Crystal record: C5H4N2Se2 (P21/m)

C5H4N2Se2 was built from C5H4N2O2 (P21/m) by replacing O by Se.

Method
Our DFT code relaxed the cell in r2SCAN+D3(BJ), with our DFT code's soft PAW datasets, plane waves to 500 eV, Gaussian smearing of 0.02 eV. A copy was also relaxed with rVV10 (our DFT code).

Computing times, on virtual CPUs of a shared AMD EPYC server
Method | k-points | One run
r2SCAN+D3(BJ) (our DFT code) | 4×4×3 | 64 s on 1 CPU
r2SCAN+D3(BJ) (VASP) | 4×4×3 | not given
rVV10 (our DFT code) | 4×4×3 | 41 s on 1 CPU
v2-sregTM (VASP) | 4×4×3 | not given
mBJ (VASP) | 4×4×3 | not given
One run is the wall time to compute the 26-atom cell from scratch, at fixed geometry with those k-points, plus any analysis of its bands, orbitals and charges, which differs between methods.

An atom moved by 2.8 Å as the cell relaxed, so its bonds may not be those that it was built with. The cell's proportions changed by 30% as it relaxed. The formation energy's elemental references include diamond-cubic C.

Structure
Monoclinic, P21/m (No. 11), with a = 6.808 Å, b = 5.627 Å, c = 8.200 Å, β = 102.7°
H 2e (0.439, 1/4, 0.283), 2e (0.465, 1/4, 0.593), 2e (0.085, 1/4, 0.677), 2e (0.211, 3/4, 0.229)
C 2e (0.767, 1/4, 0.310), 2e (0.767, 1/4, 0.138), 2e (0.584, 1/4, 0.370), 2e (0.595, 1/4, 0.537), 2e (0.055, 3/4, 0.416)
N 2e (0.224, 3/4, 0.356), 2e (0.053, 3/4, 0.574)
Se 2e (0.005, 1/4, 0.062), 2e (0.482, 3/4, 0.018)

Properties
Property | r2SCAN+D3(BJ) | rVV10
Formation energy (eV/atom) | 0.095 | 0.080
Volume per atom (Å³) | 11.79 | 12.02
Highest TO phonon at Γ (cm⁻¹) | n/a | 3150

It has no band gap in r2SCAN+D3(BJ). The machine-learned potential MACE-MPA-0+D3(BJ) has no result, as it relaxes the crystal to another structure.

Stability
At 0 K, rVV10 finds it unstable, with imaginary vibration at the zone centre (down to 42i cm⁻¹). In r2SCAN+D3(BJ) it is unstable against its elements.